Relaxed structures: PtInGa

Films of PtInGa with (110) faces were cut to different thicknesses. Each has the bulk's composition, and bare surfaces. The in-plane lattice was held at the bulk's, and all atoms relaxed.

PtInGa (F-43m), relaxed in PBE (VASP):
{"group": "F-43m", "cell": {"a": 6.269}, "sites": [["Ga", "4c", 0.25, 0.25, 0.25], ["In", "4d", 0.25, 0.25, 0.75], ["Pt", "4a", 0, 0, 0]]}

The (110) surface of PtInGa (F-43m), 4.4 Å film, relaxed in PBE (VASP):
6
Lattice="6.2686 0 0 0 4.4326 0 0 0 15.2121" pbc="T T F"
In 1.623 0 6.102
Ga 4.516 0 6.825
Pt 3.264 2.216 6.764
Pt 0.13 0 8.448
Ga 1.382 2.216 8.388
In 4.757 2.216 9.11

The (110) surface of PtInGa (F-43m), 6.6 Å film, relaxed in PBE (VASP):
9
Lattice="6.2686 0 0 0 4.4326 0 0 0 17.4242" pbc="T T F"
In 1.477 0 6.25
Ga 4.573 0 6.615
Pt 3.148 2.216 6.628
Pt 0.155 0 8.712
Ga 1.666 2.216 8.712
In 4.857 2.216 8.712
Ga 4.573 0 10.809
Pt 3.148 2.216 10.796
In 1.477 0 11.174

The (110) surface of PtInGa (F-43m), 8.8 Å film, relaxed in PBE (VASP):
12
Lattice="6.2686 0 0 0 4.4326 0 0 0 19.6363" pbc="T T F"
In 1.549 0 6.237
Pt 3.159 2.216 6.654
Ga 4.503 0 6.756
Pt 0.09 0 8.567
Ga 1.593 2.216 8.659
In 4.777 2.216 8.849
In 1.643 0 10.787
Ga 4.727 0 10.978
Pt 3.224 2.216 11.07
Ga 1.369 2.216 12.88
Pt 0.025 0 12.982
In 4.683 2.216 13.399

The (110) surface of PtInGa (F-43m), 11.1 Å film, relaxed in PBE (VASP):
15
Lattice="6.2686 0 0 0 4.4326 0 0 0 21.8483" pbc="T T F"
In 1.493 0 6.289
Pt 3.124 2.216 6.616
Ga 4.526 0 6.667
Pt 0.076 0 8.666
Ga 1.618 2.216 8.707
In 4.781 2.216 8.756
In 1.589 0 10.924
Ga 4.752 0 10.924
Pt 3.169 2.216 10.924
Ga 1.618 2.216 13.141
In 4.781 2.216 13.092
Pt 0.076 0 13.182
Ga 4.526 0 15.182
Pt 3.124 2.216 15.232
In 1.493 0 15.559
